Relaxed structures: In2SiS2Se

Sheets with different numbers of (010) layers were taken from layered In2SiS2Se, stacked as in the bulk. Indices refer to the conventional cell of the ordered crystal (P-1). Each sheet stands free in vacuum, and its atoms and in-plane lattice relaxed.

In2SiS2Se (P-1), relaxed in rVV10:
{"group": "P-1", "cell": {"a": 6.571, "b": 6.771, "c": 8.302, "alpha": 113.19, "beta": 91.49, "gamma": 105.16}, "sites": [["In", "2i", 0.0333, 0.3767, 0.1565], ["In", "2i", 0.2834, 0.2484, 0.6117], ["S", "2i", 0.1308, 0.0187, 0.2304], ["S", "2i", 0.4939, 0.7535, 0.9969], ["Se", "2i", 0.3029, 0.7497, 0.5719], ["Si", "2i", 0.4499, 0.0733, 0.1809]]}

A sheet of In2SiS2Se (P-1), 1 layer, relaxed in r2SCAN+rVV10:
12
Lattice="6.3799 -0.2819 0 -0.5648 8.3357 0 0 0 17.4767" pbc="T T F"
In -0.066 7.799 6.631
S 3.622 0.34 7.237
In 4.643 3.902 7.338
Se 1.89 5.28 7.479
Si 3.098 6.876 8.456
S 0.755 1.756 8.563
S 5.06 6.298 8.914
Si 2.717 1.178 9.021
Se 3.925 2.774 9.998
In 1.172 4.152 10.139
S 2.193 7.713 10.24
In 5.881 0.255 10.846

A sheet of In2SiS2Se (P-1), 1 layer, relaxed in rVV10:
12
Lattice="6.5089 -0.1453 0 -0.3976 8.3376 0 0 0 17.4767" pbc="T T F"
In 0.104 7.941 6.577
S 3.663 0.465 7.231
In 4.867 3.837 7.31
Se 2.08 5.348 7.384
Si 3.332 6.933 8.391
S 0.782 1.83 8.682
S 5.329 6.362 8.794
Si 2.779 1.26 9.085
Se 4.031 2.845 10.092
In 1.244 4.356 10.167
S 2.448 7.727 10.246
In 6.007 0.252 10.9

A sheet of In2SiS2Se (P-1), 2 layers, relaxed in r2SCAN+rVV10:
24
Lattice="6.4032 -0.1449 0 -0.3922 8.2342 0 0 0 23.4201" pbc="T T F"
In -0.025 7.911 6.616
S 3.456 0.521 7.268
In 4.621 3.845 7.346
Se 1.939 5.306 7.348
Si 3.15 6.87 8.353
S 5.133 6.306 8.731
S 0.585 1.772 8.799
Si 2.58 1.233 9.124
Se 3.791 2.835 10.116
In 1.084 4.259 10.125
S 2.292 7.597 10.22
In 5.728 0.123 10.985
In 5.028 5.167 12.435
S 1.669 6.073 13.2
In 3.269 1.177 13.295
Se 0.562 2.6 13.304
Si 1.773 4.203 14.296
S 3.768 3.663 14.621
S 5.231 7.219 14.689
Si 0.81 6.8 15.067
Se 2.414 0.129 16.072
In 6.135 1.445 16.074
S 0.897 4.914 16.152
In 3.986 5.759 16.805

A sheet of In2SiS2Se (P-1), 2 layers, relaxed in rVV10:
24
Lattice="6.5484 -0.0535 0 -0.2819 8.3043 0 0 0 23.4201" pbc="T T F"
In 0.1 8.019 6.571
S 3.539 0.605 7.234
In 4.824 3.868 7.296
Se 2.095 5.425 7.276
Si 3.347 6.984 8.308
S 5.349 6.413 8.679
S 0.653 1.869 8.8
Si 2.665 1.311 9.124
Se 3.932 2.9 10.146
In 1.176 4.426 10.159
S 2.476 7.708 10.208
In 5.962 0.246 10.971
In 5.118 5.249 12.449
S 1.774 6.145 13.212
In 3.356 1.123 13.261
Se 0.6 2.648 13.274
Si 1.867 4.237 14.297
S 3.879 3.679 14.62
S 5.449 7.386 14.741
Si 0.903 6.869 15.112
Se 2.437 0.123 16.144
In 6.256 1.627 16.124
S 0.992 4.944 16.186
In 4.149 5.834 16.849
